Relaxed structures: Ca3Au4

In Ca3Au4, one Au atom in 16 (site 1 of 3) was replaced by Zn, Ga or Ag. All runs used one cell of 28 atoms, in which the atoms and the lattice relaxed.

Ca3Au4 (R-3), relaxed in r2SCAN:
{"group": "R-3", "cell": {"a": 13.733, "c": 5.965}, "sites": [["Au", "3a", 0, 0, 0], ["Au", "3b", 0, 0, 0.5], ["Au", "18f", 0.0547, 0.6105, 0.3894], ["Ca", "18f", 0.0453, 0.8366, 0.2375]]}

Ca3Au4 (R-3), relaxed in PBEsol:
{"group": "R-3", "cell": {"a": 13.726, "c": 5.766}, "sites": [["Au", "3a", 0, 0, 0], ["Au", "3b", 0, 0, 0.5], ["Au", "18f", 0.0544, 0.6102, 0.3925], ["Ca", "18f", 0.0468, 0.8362, 0.2363]]}

Ca3Au4 (R-3), relaxed in HSE06:
{"group": "R-3", "cell": {"a": 13.882, "c": 5.977}, "sites": [["Au", "3a", 0, 0, 0], ["Au", "3b", 0, 0, 0.5], ["Au", "18f", 0.0541, 0.6101, 0.391], ["Ca", "18f", 0.0457, 0.8365, 0.2367]]}

Ca3Au4 (R-3), relaxed in HISS:
{"group": "R-3", "cell": {"a": 14.061, "c": 5.837}, "sites": [["Au", "3a", 0, 0, 0], ["Au", "3b", 0, 0, 0.5], ["Au", "18f", 0.0524, 0.6091, 0.3936], ["Ca", "18f", 0.0467, 0.8366, 0.2367]]}

Zn substituting for Au (site 1 of 3) in Ca3Au4 (R-3), 1 in 16, relaxed in r2SCAN:
{"group": "R-3", "cell": {"a": 13.813, "c": 11.794}, "sites": [["Au", "3b", 0, 0, 0.5], ["Au", "6c", 0, 0, 0.2285], ["Au", "18f", 0.0541, 0.2762, 0.6362], ["Au", "18f", 0.0551, 0.445, 0.8028], ["Ca", "18f", 0.0437, 0.2048, 0.3781], ["Ca", "18f", 0.0461, 0.2147, 0.8815], ["Zn", "3a", 0, 0, 0]]}

Zn substituting for Au (site 1 of 3) in Ca3Au4 (R-3), 1 in 16, relaxed in PBEsol:
{"group": "R-3", "cell": {"a": 13.66, "c": 11.669}, "sites": [["Au", "3b", 0, 0, 0.5], ["Au", "6c", 0, 0, 0.2334], ["Au", "18f", 0.0543, 0.277, 0.6359], ["Au", "18f", 0.0558, 0.4457, 0.8025], ["Ca", "18f", 0.0446, 0.2066, 0.3792], ["Ca", "18f", 0.0469, 0.2144, 0.881], ["Zn", "3a", 0, 0, 0]]}

Zn substituting for Au (site 1 of 3) in Ca3Au4 (R-3), 1 in 16, relaxed in HSE06:
{"group": "R-3", "cell": {"a": 13.94, "c": 11.881}, "sites": [["Au", "3b", 0, 0, 0.5], ["Au", "6c", 0, 0, 0.2304], ["Au", "18f", 0.0546, 0.2771, 0.6359], ["Au", "18f", 0.055, 0.4452, 0.8024], ["Ca", "18f", 0.0439, 0.2056, 0.3787], ["Ca", "18f", 0.0462, 0.215, 0.8812], ["Zn", "3a", 0, 0, 0]]}

Zn substituting for Au (site 1 of 3) in Ca3Au4 (R-3), 1 in 16, relaxed in HISS:
{"group": "R-3", "cell": {"a": 13.977, "c": 11.874}, "sites": [["Au", "3b", 0, 0, 0.5], ["Au", "6c", 0, 0, 0.2292], ["Au", "18f", 0.0539, 0.4445, 0.8021], ["Au", "18f", 0.0551, 0.2779, 0.6356], ["Ca", "18f", 0.0441, 0.2053, 0.3784], ["Ca", "18f", 0.0464, 0.215, 0.8811], ["Zn", "3a", 0, 0, 0]]}

Ga substituting for Au (site 1 of 3) in Ca3Au4 (R-3), 1 in 16, relaxed in r2SCAN:
{"group": "R-3", "cell": {"a": 13.849, "c": 11.759}, "sites": [["Au", "3b", 0, 0, 0.5], ["Au", "6c", 0, 0, 0.2335], ["Au", "18f", 0.0538, 0.4442, 0.8039], ["Au", "18f", 0.0539, 0.2759, 0.6369], ["Ca", "18f", 0.0442, 0.2058, 0.3794], ["Ca", "18f", 0.0463, 0.2144, 0.8826], ["Ga", "3a", 0, 0, 0]]}

Ga substituting for Au (site 1 of 3) in Ca3Au4 (R-3), 1 in 16, relaxed in PBEsol:
{"group": "R-3", "cell": {"a": 13.69, "c": 11.642}, "sites": [["Au", "3b", 0, 0, 0.5], ["Au", "6c", 0, 0, 0.237], ["Au", "18f", 0.0537, 0.2766, 0.6362], ["Au", "18f", 0.0552, 0.4456, 0.8029], ["Ca", "18f", 0.0447, 0.2074, 0.3801], ["Ca", "18f", 0.047, 0.2147, 0.8816], ["Ga", "3a", 0, 0, 0]]}

Ga substituting for Au (site 1 of 3) in Ca3Au4 (R-3), 1 in 16, relaxed in HSE06:
{"group": "R-3", "cell": {"a": 13.984, "c": 11.824}, "sites": [["Au", "3b", 0, 0, 0.5], ["Au", "6c", 0, 0, 0.2332], ["Au", "18f", 0.0532, 0.4439, 0.8033], ["Au", "18f", 0.0543, 0.2766, 0.6364], ["Ca", "18f", 0.0445, 0.2063, 0.3795], ["Ca", "18f", 0.0464, 0.215, 0.8826], ["Ga", "3a", 0, 0, 0]]}

Ga substituting for Au (site 1 of 3) in Ca3Au4 (R-3), 1 in 16, relaxed in HISS:
{"group": "R-3", "cell": {"a": 14.03, "c": 11.802}, "sites": [["Au", "3b", 0, 0, 0.5], ["Au", "6c", 0, 0, 0.2325], ["Au", "18f", 0.0518, 0.4428, 0.8029], ["Au", "18f", 0.0549, 0.2777, 0.636], ["Ca", "18f", 0.0448, 0.206, 0.3791], ["Ca", "18f", 0.0467, 0.2149, 0.8826], ["Ga", "3a", 0, 0, 0]]}

Ag substituting for Au (site 1 of 3) in Ca3Au4 (R-3), 1 in 16, relaxed in r2SCAN:
{"group": "R-3", "cell": {"a": 13.814, "c": 11.771}, "sites": [["Ag", "3a", 0, 0, 0], ["Au", "3b", 0, 0, 0.5], ["Au", "6c", 0, 0, 0.2446], ["Au", "18f", 0.055, 0.2773, 0.6366], ["Au", "18f", 0.0558, 0.2764, 0.1363], ["Ca", "18f", 0.0445, 0.2083, 0.3806], ["Ca", "18f", 0.0457, 0.2124, 0.88]]}

Ag substituting for Au (site 1 of 3) in Ca3Au4 (R-3), 1 in 16, relaxed in PBEsol:
{"group": "R-3", "cell": {"a": 13.696, "c": 11.591}, "sites": [["Ag", "3a", 0, 0, 0], ["Au", "3b", 0, 0, 0.5], ["Au", "6c", 0, 0, 0.2468], ["Au", "18f", 0.0554, 0.4442, 0.303], ["Au", "18f", 0.0561, 0.2768, 0.1362], ["Ca", "18f", 0.0456, 0.2097, 0.3812], ["Ca", "18f", 0.0467, 0.2128, 0.8803]]}

Ag substituting for Au (site 1 of 3) in Ca3Au4 (R-3), 1 in 16, relaxed in HSE06:
{"group": "R-3", "cell": {"a": 13.981, "c": 11.779}, "sites": [["Ag", "3a", 0, 0, 0], ["Au", "3b", 0, 0, 0.5], ["Au", "6c", 0, 0, 0.2467], ["Au", "18f", 0.055, 0.4442, 0.3027], ["Au", "18f", 0.056, 0.4457, 0.8026], ["Ca", "18f", 0.045, 0.2092, 0.3812], ["Ca", "18f", 0.0461, 0.2127, 0.8801]]}

Ag substituting for Au (site 1 of 3) in Ca3Au4 (R-3), 1 in 16, relaxed in HISS:
{"group": "R-3", "cell": {"a": 14.024, "c": 11.766}, "sites": [["Ag", "3a", 0, 0, 0], ["Au", "3b", 0, 0, 0.5], ["Au", "6c", 0, 0, 0.2476], ["Au", "18f", 0.0537, 0.4434, 0.3023], ["Au", "18f", 0.055, 0.4451, 0.8023], ["Ca", "18f", 0.0452, 0.2091, 0.381], ["Ca", "18f", 0.0463, 0.2124, 0.8797]]}
